Relaxed structures: PtCu3Al4

Biaxial strain was applied to PtCu3Al4 in the (001) plane. Positive strain is tensile. The atoms and the rest of the lattice relaxed, so that the only stress is the imposed one.

PtCu3Al4 (P4/mmm), -1.5% biaxial strain in the (001) plane, relaxed in PBEsol (GPAW):
{"group": "P4/mmm", "cell": {"a": 3.046, "c": 11.504}, "sites": [["Al", "2g", 0, 0, 0.1308], ["Al", "2g", 0, 0, 0.3764], ["Cu", "1d", 0.5, 0.5, 0.5], ["Cu", "2h", 0.5, 0.5, 0.2574], ["Pt", "1c", 0.5, 0.5, 0]]}

PtCu3Al4 (P4/mmm), +1.5% biaxial strain in the (001) plane, relaxed in PBEsol (GPAW):
{"group": "P4/mmm", "cell": {"a": 3.139, "c": 11.061}, "sites": [["Al", "2g", 0, 0, 0.1292], ["Al", "2g", 0, 0, 0.3762], ["Cu", "1d", 0.5, 0.5, 0.5], ["Cu", "2h", 0.5, 0.5, 0.2567], ["Pt", "1c", 0.5, 0.5, 0]]}

PtCu3Al4 (P4/mmm), +3% biaxial strain in the (001) plane, relaxed in PBEsol (GPAW):
{"group": "P4/mmm", "cell": {"a": 3.185, "c": 10.859}, "sites": [["Al", "2g", 0, 0, 0.1285], ["Al", "2g", 0, 0, 0.3762], ["Cu", "1d", 0.5, 0.5, 0.5], ["Cu", "2h", 0.5, 0.5, 0.2561], ["Pt", "1c", 0.5, 0.5, 0]]}

PtCu3Al4 (P4/mmm), +3% biaxial strain in the (001) plane, other dimensions held, relaxed in PBEsol (GPAW):
{"group": "P4/mmm", "cell": {"a": 3.185, "c": 11.25}, "sites": [["Al", "2g", 0, 0, 0.1279], ["Al", "2g", 0, 0, 0.3758], ["Cu", "1d", 0.5, 0.5, 0.5], ["Cu", "2h", 0.5, 0.5, 0.2564], ["Pt", "1c", 0.5, 0.5, 0]]}
